Relaxed structures: GeBi2Sb2Te7

In GeBi2Sb2Te7, every Te atom was replaced by S or Se. Each began in the structure of GeBi2Sb2Te7, and the atoms and the lattice relaxed within its symmetry.

GeBi2Sb2S7 (P3m1), relaxed in rev-vdW-DF2 (VASP):
{"group": "P3m1", "cell": {"a": 3.948, "c": 21.59}, "sites": [["Bi", "1b", "1/3", "2/3", 0.9142], ["Bi", "1c", "2/3", "1/3", 0.3432], ["Ge", "1a", 0, 0, 0.5025], ["S", "1a", 0, 0, 0.0022], ["S", "1a", 0, 0, 0.2737], ["S", "1a", 0, 0, 0.7222], ["S", "1b", "1/3", "2/3", 0.1513], ["S", "1b", "1/3", "2/3", 0.432], ["S", "1c", "2/3", "1/3", 0.5724], ["S", "1c", "2/3", "1/3", 0.8444], ["Sb", "1b", "1/3", "2/3", 0.6565], ["Sb", "1c", "2/3", "1/3", 0.0855]]}

GeBi2Sb2Se7 (P3m1), relaxed in rev-vdW-DF2 (VASP):
{"group": "P3m1", "cell": {"a": 4.094, "c": 22.379}, "sites": [["Bi", "1b", "1/3", "2/3", 0.914], ["Bi", "1c", "2/3", "1/3", 0.3428], ["Ge", "1a", 0, 0, 0.5025], ["Sb", "1b", "1/3", "2/3", 0.657], ["Sb", "1c", "2/3", "1/3", 0.0854], ["Se", "1a", 0, 0, 0.0019], ["Se", "1a", 0, 0, 0.2704], ["Se", "1a", 0, 0, 0.7259], ["Se", "1b", "1/3", "2/3", 0.1545], ["Se", "1b", "1/3", "2/3", 0.4316], ["Se", "1c", "2/3", "1/3", 0.5727], ["Se", "1c", "2/3", "1/3", 0.8414]]}
